Relaxed structures: SnGeSi4

In SnGeSi4, every Sn atom was replaced by C or Pb. Each began in the structure of SnGeSi4, and the atoms and the lattice relaxed within its symmetry.

SnGeSi4 (Cm), relaxed in LDA (CP2K):
{"group": "Cm", "cell": {"a": 13.082, "b": 3.95, "c": 5.595, "beta": 115.23}, "sites": [["Ge", "2a", 0.3441, 0, 0.8286], ["Si", "2a", 0.1665, 0.5, 0.1978], ["Si", "2a", 0.3354, 0.5, 0.5795], ["Si", "2a", 0.4897, 0.5, 0.4742], ["Si", "2a", 0.4996, 0, 0.2526], ["Sn", "2a", 0.1647, 0, 0.9172]]}

CGeSi4 (Cm), relaxed in r2SCAN (our DFT code):
{"group": "Cm", "cell": {"a": 12.059, "b": 3.581, "c": 5.143, "beta": 114.98}, "sites": [["C", "2a", 0.3373, 0.5, 0.591], ["Ge", "2a", 0.1865, 0.5, 0.2149], ["Si", "2a", 0.1695, 0, 0.907], ["Si", "2a", 0.335, 0, 0.7813], ["Si", "2a", 0.4778, 0.5, 0.5104], ["Si", "2a", 0.4939, 0, 0.2454]]}

CGeSi4 (Cm), relaxed in LDA (CP2K):
{"group": "Cm", "cell": {"a": 11.931, "b": 3.531, "c": 5.09, "beta": 115.0}, "sites": [["C", "2a", 0.1631, 0, 0.4092], ["Ge", "2a", 0.3132, 0, 0.7836], ["Si", "2a", 0.0061, 0.5, 0.7555], ["Si", "2a", 0.0223, 0, 0.4885], ["Si", "2a", 0.165, 0.5, 0.2202], ["Si", "2a", 0.3302, 0.5, 0.093]]}

PbGeSi4 (Cm), relaxed in PBEsol (our DFT code):
{"group": "Cm", "cell": {"a": 13.324, "b": 4.014, "c": 5.725, "beta": 115.31}, "sites": [["Ge", "2a", 0.3486, 0, 0.8275], ["Pb", "2a", 0.1643, 0, 0.9152], ["Si", "2a", 0.1665, 0.5, 0.2103], ["Si", "2a", 0.336, 0.5, 0.5796], ["Si", "2a", 0.4854, 0.5, 0.4642], ["Si", "2a", 0.4992, 0, 0.2531]]}

PbGeSi4 (Cm), relaxed in LDA (CP2K):
{"group": "Cm", "cell": {"a": 13.156, "b": 3.973, "c": 5.638, "beta": 115.26}, "sites": [["Ge", "2a", 0.3467, 0, 0.8278], ["Pb", "2a", 0.1648, 0, 0.9165], ["Si", "2a", 0.1665, 0.5, 0.2049], ["Si", "2a", 0.3357, 0.5, 0.58], ["Si", "2a", 0.4871, 0.5, 0.4682], ["Si", "2a", 0.4992, 0, 0.2526]]}
